Relaxed structures: Ga6AlAsSb6

Hydrostatic pressure was applied to Ga6AlAsSb6. The atoms and the lattice relaxed at each pressure.

Ga6AlAsSb6 (R3m), at 1 GPa, relaxed in r2SCAN (VASP):
{"group": "R3m", "cell": {"a": 4.276, "c": 73.263}, "sites": [["Al", "3a", 0, 0, 0.5714], ["As", "3a", 0, 0, 0.7499], ["Ga", "3a", 0, 0, 0.0016], ["Ga", "3a", 0, 0, 0.1413], ["Ga", "3a", 0, 0, 0.2868], ["Ga", "3a", 0, 0, 0.4262], ["Ga", "3a", 0, 0, 0.7165], ["Ga", "3a", 0, 0, 0.8562], ["Sb", "3a", 0, 0, 0.0376], ["Sb", "3a", 0, 0, 0.1773], ["Sb", "3a", 0, 0, 0.3227], ["Sb", "3a", 0, 0, 0.4624], ["Sb", "3a", 0, 0, 0.6077], ["Sb", "3a", 0, 0, 0.8923]]}

Ga6AlAsSb6 (R3m), at 1 GPa, relaxed in PBEsol (VASP):
{"group": "R3m", "cell": {"a": 4.262, "c": 73.032}, "sites": [["Al", "3a", 0, 0, 0.4286], ["As", "3a", 0, 0, 0.2499], ["Ga", "3a", 0, 0, 0.1439], ["Ga", "3a", 0, 0, 0.2834], ["Ga", "3a", 0, 0, 0.5738], ["Ga", "3a", 0, 0, 0.7132], ["Ga", "3a", 0, 0, 0.8588], ["Ga", "3a", 0, 0, 0.9983], ["Sb", "3a", 0, 0, 0.1079], ["Sb", "3a", 0, 0, 0.3922], ["Sb", "3a", 0, 0, 0.5376], ["Sb", "3a", 0, 0, 0.6773], ["Sb", "3a", 0, 0, 0.8228], ["Sb", "3a", 0, 0, 0.9624]]}

Ga6AlAsSb6 (R3m), at 2 GPa, relaxed in r2SCAN (VASP):
{"group": "R3m", "cell": {"a": 4.253, "c": 72.88}, "sites": [["Al", "3a", 0, 0, 0.5714], ["As", "3a", 0, 0, 0.75], ["Ga", "3a", 0, 0, 0.0016], ["Ga", "3a", 0, 0, 0.1413], ["Ga", "3a", 0, 0, 0.2868], ["Ga", "3a", 0, 0, 0.4262], ["Ga", "3a", 0, 0, 0.7165], ["Ga", "3a", 0, 0, 0.8562], ["Sb", "3a", 0, 0, 0.0376], ["Sb", "3a", 0, 0, 0.1773], ["Sb", "3a", 0, 0, 0.3227], ["Sb", "3a", 0, 0, 0.4624], ["Sb", "3a", 0, 0, 0.6077], ["Sb", "3a", 0, 0, 0.8922]]}

Ga6AlAsSb6 (R3m), at 2 GPa, relaxed in PBEsol (VASP):
{"group": "R3m", "cell": {"a": 4.238, "c": 72.633}, "sites": [["Al", "3a", 0, 0, 0.5715], ["As", "3a", 0, 0, 0.7501], ["Ga", "3a", 0, 0, 0.0017], ["Ga", "3a", 0, 0, 0.1412], ["Ga", "3a", 0, 0, 0.2868], ["Ga", "3a", 0, 0, 0.4262], ["Ga", "3a", 0, 0, 0.7166], ["Ga", "3a", 0, 0, 0.8561], ["Sb", "3a", 0, 0, 0.0376], ["Sb", "3a", 0, 0, 0.1772], ["Sb", "3a", 0, 0, 0.3227], ["Sb", "3a", 0, 0, 0.4623], ["Sb", "3a", 0, 0, 0.6078], ["Sb", "3a", 0, 0, 0.8921]]}

Ga6AlAsSb6 (R3m), at 4 GPa, relaxed in r2SCAN (VASP):
{"group": "R3m", "cell": {"a": 4.211, "c": 72.19}, "sites": [["Al", "3a", 0, 0, 0.5714], ["As", "3a", 0, 0, 0.7501], ["Ga", "3a", 0, 0, 0.0017], ["Ga", "3a", 0, 0, 0.1413], ["Ga", "3a", 0, 0, 0.2868], ["Ga", "3a", 0, 0, 0.4262], ["Ga", "3a", 0, 0, 0.7166], ["Ga", "3a", 0, 0, 0.8561], ["Sb", "3a", 0, 0, 0.0376], ["Sb", "3a", 0, 0, 0.1772], ["Sb", "3a", 0, 0, 0.3227], ["Sb", "3a", 0, 0, 0.4624], ["Sb", "3a", 0, 0, 0.6077], ["Sb", "3a", 0, 0, 0.8922]]}

Ga6AlAsSb6 (R3m), at 4 GPa, relaxed in PBEsol (VASP):
{"group": "R3m", "cell": {"a": 4.196, "c": 71.932}, "sites": [["Al", "3a", 0, 0, 0.5715], ["As", "3a", 0, 0, 0.7502], ["Ga", "3a", 0, 0, 0.0017], ["Ga", "3a", 0, 0, 0.1412], ["Ga", "3a", 0, 0, 0.2868], ["Ga", "3a", 0, 0, 0.4261], ["Ga", "3a", 0, 0, 0.7166], ["Ga", "3a", 0, 0, 0.8561], ["Sb", "3a", 0, 0, 0.0377], ["Sb", "3a", 0, 0, 0.1772], ["Sb", "3a", 0, 0, 0.3228], ["Sb", "3a", 0, 0, 0.4623], ["Sb", "3a", 0, 0, 0.6078], ["Sb", "3a", 0, 0, 0.8921]]}
